Computed properties of HfTi2Se6 (P-31c)

HfTi2Se6 was modelled from HfTi2Se6 (P-31m) by rearranging the Ti and Hf atoms into a pattern of space group P-31c.

The geometry is from r2SCAN+D3(BJ) (VASP, 450 eV cutoff) under symmetry constraints. Single-point runs followed with v2-sregTM (VASP). Values from rev-vdW-DF2 (VASP) follow a separate relaxation.

Computing times, on virtual CPUs of a shared Intel Xeon server
Method | k-points | One run
r2SCAN+D3(BJ) (VASP) | 6×6×3 | not given
r2SCAN+D3(BJ) (GPAW) | 6×6×3 | 22 min on 8 CPUs
rev-vdW-DF2 (VASP) | 6×6×3 | not given
v2-sregTM (VASP) | 6×6×3 | not given
HSE06+D3(BJ) (VASP) | 6×6×4 | not given
One run is the wall time to compute the 18-atom cell from scratch, at fixed geometry with those k-points, plus any analysis of its bands, orbitals and charges, which differs between methods. HSE06+D3(BJ) (VASP) takes its exact exchange from every second k-point along each axis.

v2-sregTM is a simplified and regularised form of Tao and Mo's meta-GGA. The density of states is a broadened average over interpolated bands, and can be 20% or more from the value at the Fermi level itself. The k-mesh alone can make changes of about 3% in the density of states, so its trend here is hardly resolved.

Formation energy (eV/atom): r2SCAN+D3(BJ) gives −1.381, rev-vdW-DF2 gives −1.206
Volume per atom (Å³): r2SCAN+D3(BJ) gives 22.93, rev-vdW-DF2 gives 22.55
Density of states within 0.4 eV of E_F (states/eV per atom): r2SCAN+D3(BJ) gives 0.24, rev-vdW-DF2 gives 0.35, v2-sregTM gives 0.28

It has no band gap in r2SCAN+D3(BJ), and the states at the Fermi level are mainly Ti d and Se p.

{"space_group": "P-31c (No. 163)", "abc_angstrom": [6.26, 6.26, 12.163], "angles": [90, 90, 120], "sites": [["Ti", "2a", 0, 0, 0.25], ["Ti", "2d", 0.6667, 0.3333, 0.25], ["Hf", "2c", 0.3333, 0.6667, 0.25], ["Se", "12i", 0.3334, 0.0098, 0.3758]]}